Relaxed structures: ZrNb2MoS8

In ZrNb2MoS8, every Mo atom was replaced by Ta, W or Re. Each began in the structure of ZrNb2MoS8, and the atoms and the lattice relaxed within its symmetry.

ZrNb2MoS8 (P3m1), spin-polarized, relaxed in r2SCAN+D3(BJ) (our DFT code):
{"group": "P3m1", "cell": {"a": 3.35, "c": 24.55}, "sites": [["Mo", "1c", "2/3", "1/3", 0.6268], ["Nb", "1b", "1/3", "2/3", 0.8743], ["Nb", "1c", "2/3", "1/3", 0.1232], ["S", "1b", "1/3", "2/3", 0.0599], ["S", "1b", "1/3", "2/3", 0.1864], ["S", "1b", "1/3", "2/3", 0.5658], ["S", "1b", "1/3", "2/3", 0.6879], ["S", "1c", "2/3", "1/3", 0.3098], ["S", "1c", "2/3", "1/3", 0.4419], ["S", "1c", "2/3", "1/3", 0.8109], ["S", "1c", "2/3", "1/3", 0.9375], ["Zr", "1b", "1/3", "2/3", 0.3757]]}

ZrNb2MoS8 (P3m1), spin-polarized, relaxed in LDA (VASP) (doubtful):
{"group": "P3m1", "cell": {"a": 3.295, "c": 23.719}, "sites": [["Mo", "1c", "2/3", "1/3", 0.6267], ["Nb", "1b", "1/3", "2/3", 0.8748], ["Nb", "1c", "2/3", "1/3", 0.1237], ["S", "1b", "1/3", "2/3", 0.0584], ["S", "1b", "1/3", "2/3", 0.1888], ["S", "1b", "1/3", "2/3", 0.5635], ["S", "1b", "1/3", "2/3", 0.6898], ["S", "1c", "2/3", "1/3", 0.3066], ["S", "1c", "2/3", "1/3", 0.4437], ["S", "1c", "2/3", "1/3", 0.8094], ["S", "1c", "2/3", "1/3", 0.9398], ["Zr", "1b", "1/3", "2/3", 0.3748]]}

ZrNb2MoS8 (P3m1), spin-polarized, relaxed in optPBE-vdW (VASP) (doubtful):
{"group": "P3m1", "cell": {"a": 3.376, "c": 25.144}, "sites": [["Mo", "1c", "2/3", "1/3", 0.6267], ["Nb", "1b", "1/3", "2/3", 0.8744], ["Nb", "1c", "2/3", "1/3", 0.1234], ["S", "1b", "1/3", "2/3", 0.0612], ["S", "1b", "1/3", "2/3", 0.1856], ["S", "1b", "1/3", "2/3", 0.5663], ["S", "1b", "1/3", "2/3", 0.687], ["S", "1c", "2/3", "1/3", 0.3106], ["S", "1c", "2/3", "1/3", 0.4408], ["S", "1c", "2/3", "1/3", 0.8121], ["S", "1c", "2/3", "1/3", 0.9364], ["Zr", "1b", "1/3", "2/3", 0.3755]]}

ZrNb2TaS8 (P3m1), relaxed in rVV10 (our DFT code):
{"group": "P3m1", "cell": {"a": 3.426, "c": 24.602}, "sites": [["Nb", "1b", "1/3", "2/3", 0.8754], ["Nb", "1c", "2/3", "1/3", 0.1233], ["S", "1b", "1/3", "2/3", 0.06], ["S", "1b", "1/3", "2/3", 0.1866], ["S", "1b", "1/3", "2/3", 0.5634], ["S", "1b", "1/3", "2/3", 0.6899], ["S", "1c", "2/3", "1/3", 0.3085], ["S", "1c", "2/3", "1/3", 0.4409], ["S", "1c", "2/3", "1/3", 0.8121], ["S", "1c", "2/3", "1/3", 0.9387], ["Ta", "1c", "2/3", "1/3", 0.6266], ["Zr", "1b", "1/3", "2/3", 0.3746]]}

ZrNb2TaS8 (P3m1), relaxed in optPBE-vdW (VASP):
{"group": "P3m1", "cell": {"a": 3.412, "c": 25.196}, "sites": [["Nb", "1b", "1/3", "2/3", 0.8755], ["Nb", "1c", "2/3", "1/3", 0.1233], ["S", "1b", "1/3", "2/3", 0.0617], ["S", "1b", "1/3", "2/3", 0.1849], ["S", "1b", "1/3", "2/3", 0.565], ["S", "1b", "1/3", "2/3", 0.6883], ["S", "1c", "2/3", "1/3", 0.31], ["S", "1c", "2/3", "1/3", 0.4391], ["S", "1c", "2/3", "1/3", 0.8139], ["S", "1c", "2/3", "1/3", 0.9371], ["Ta", "1c", "2/3", "1/3", 0.6266], ["Zr", "1b", "1/3", "2/3", 0.3745]]}

ZrNb2TaS8 (P3m1), relaxed in HSE06+D3(BJ) (our DFT code):
{"group": "P3m1", "cell": {"a": 3.334, "c": 23.67}, "sites": [["Nb", "1b", "1/3", "2/3", 0.8756], ["Nb", "1c", "2/3", "1/3", 0.1227], ["S", "1b", "1/3", "2/3", 0.058], ["S", "1b", "1/3", "2/3", 0.1875], ["S", "1b", "1/3", "2/3", 0.5622], ["S", "1b", "1/3", "2/3", 0.692], ["S", "1c", "2/3", "1/3", 0.3067], ["S", "1c", "2/3", "1/3", 0.4425], ["S", "1c", "2/3", "1/3", 0.8108], ["S", "1c", "2/3", "1/3", 0.9403], ["Ta", "1c", "2/3", "1/3", 0.6271], ["Zr", "1b", "1/3", "2/3", 0.3745]]}

ZrNb2WS8 (P3m1), relaxed in rVV10 (our DFT code):
{"group": "P3m1", "cell": {"a": 3.387, "c": 24.651}, "sites": [["Nb", "1b", "1/3", "2/3", 0.8748], ["Nb", "1c", "2/3", "1/3", 0.1236], ["S", "1b", "1/3", "2/3", 0.0599], ["S", "1b", "1/3", "2/3", 0.1872], ["S", "1b", "1/3", "2/3", 0.5646], ["S", "1b", "1/3", "2/3", 0.6884], ["S", "1c", "2/3", "1/3", 0.3089], ["S", "1c", "2/3", "1/3", 0.442], ["S", "1c", "2/3", "1/3", 0.8108], ["S", "1c", "2/3", "1/3", 0.9382], ["W", "1c", "2/3", "1/3", 0.6265], ["Zr", "1b", "1/3", "2/3", 0.3751]]}

ZrNb2WS8 (P3m1), relaxed in optPBE-vdW (VASP):
{"group": "P3m1", "cell": {"a": 3.373, "c": 25.18}, "sites": [["Nb", "1b", "1/3", "2/3", 0.8747], ["Nb", "1c", "2/3", "1/3", 0.1235], ["S", "1b", "1/3", "2/3", 0.0613], ["S", "1b", "1/3", "2/3", 0.1856], ["S", "1b", "1/3", "2/3", 0.5662], ["S", "1b", "1/3", "2/3", 0.6871], ["S", "1c", "2/3", "1/3", 0.3103], ["S", "1c", "2/3", "1/3", 0.4404], ["S", "1c", "2/3", "1/3", 0.8124], ["S", "1c", "2/3", "1/3", 0.9367], ["W", "1c", "2/3", "1/3", 0.6266], ["Zr", "1b", "1/3", "2/3", 0.3751]]}

ZrNb2WS8 (P3m1), relaxed in HSE06+D3(BJ) (our DFT code):
{"group": "P3m1", "cell": {"a": 3.291, "c": 23.686}, "sites": [["Nb", "1b", "1/3", "2/3", 0.8754], ["Nb", "1c", "2/3", "1/3", 0.123], ["S", "1b", "1/3", "2/3", 0.0578], ["S", "1b", "1/3", "2/3", 0.1883], ["S", "1b", "1/3", "2/3", 0.5633], ["S", "1b", "1/3", "2/3", 0.6902], ["S", "1c", "2/3", "1/3", 0.3067], ["S", "1c", "2/3", "1/3", 0.4435], ["S", "1c", "2/3", "1/3", 0.8098], ["S", "1c", "2/3", "1/3", 0.9404], ["W", "1c", "2/3", "1/3", 0.6267], ["Zr", "1b", "1/3", "2/3", 0.3748]]}

ZrNb2ReS8 (P3m1), spin-polarized, relaxed in r2SCAN+D3(BJ) (our DFT code):
{"group": "P3m1", "cell": {"a": 3.368, "c": 24.201}, "sites": [["Nb", "1b", "1/3", "2/3", 0.8722], ["Nb", "1c", "2/3", "1/3", 0.1232], ["Re", "1c", "2/3", "1/3", 0.6269], ["S", "1b", "1/3", "2/3", 0.0593], ["S", "1b", "1/3", "2/3", 0.1871], ["S", "1b", "1/3", "2/3", 0.568], ["S", "1b", "1/3", "2/3", 0.6857], ["S", "1c", "2/3", "1/3", 0.3113], ["S", "1c", "2/3", "1/3", 0.4449], ["S", "1c", "2/3", "1/3", 0.808], ["S", "1c", "2/3", "1/3", 0.9357], ["Zr", "1b", "1/3", "2/3", 0.3776]]}

ZrNb2ReS8 (P3m1), spin-polarized, relaxed in LDA (VASP) (doubtful):
{"group": "P3m1", "cell": {"a": 3.313, "c": 23.428}, "sites": [["Nb", "1b", "1/3", "2/3", 0.8721], ["Nb", "1c", "2/3", "1/3", 0.1242], ["Re", "1c", "2/3", "1/3", 0.6265], ["S", "1b", "1/3", "2/3", 0.0583], ["S", "1b", "1/3", "2/3", 0.1898], ["S", "1b", "1/3", "2/3", 0.565], ["S", "1b", "1/3", "2/3", 0.6881], ["S", "1c", "2/3", "1/3", 0.3088], ["S", "1c", "2/3", "1/3", 0.4472], ["S", "1c", "2/3", "1/3", 0.8057], ["S", "1c", "2/3", "1/3", 0.9372], ["Zr", "1b", "1/3", "2/3", 0.377]]}

ZrNb2ReS8 (P3m1), spin-polarized, relaxed in optPBE-vdW (VASP) (doubtful):
{"group": "P3m1", "cell": {"a": 3.397, "c": 24.751}, "sites": [["Nb", "1b", "1/3", "2/3", 0.8718], ["Nb", "1c", "2/3", "1/3", 0.1237], ["Re", "1c", "2/3", "1/3", 0.6267], ["S", "1b", "1/3", "2/3", 0.0608], ["S", "1b", "1/3", "2/3", 0.1866], ["S", "1b", "1/3", "2/3", 0.5683], ["S", "1b", "1/3", "2/3", 0.6852], ["S", "1c", "2/3", "1/3", 0.3123], ["S", "1c", "2/3", "1/3", 0.4441], ["S", "1c", "2/3", "1/3", 0.8085], ["S", "1c", "2/3", "1/3", 0.9342], ["Zr", "1b", "1/3", "2/3", 0.3776]]}

ZrNb2ReS8 (P3m1), spin-polarized, relaxed in HSE06+D3(BJ) (our DFT code):
{"group": "P3m1", "cell": {"a": 3.319, "c": 23.362}, "sites": [["Nb", "1b", "1/3", "2/3", 0.8724], ["Nb", "1c", "2/3", "1/3", 0.1233], ["Re", "1c", "2/3", "1/3", 0.6267], ["S", "1b", "1/3", "2/3", 0.0573], ["S", "1b", "1/3", "2/3", 0.1894], ["S", "1b", "1/3", "2/3", 0.5661], ["S", "1b", "1/3", "2/3", 0.6874], ["S", "1c", "2/3", "1/3", 0.309], ["S", "1c", "2/3", "1/3", 0.4472], ["S", "1c", "2/3", "1/3", 0.806], ["S", "1c", "2/3", "1/3", 0.9379], ["Zr", "1b", "1/3", "2/3", 0.3774]]}
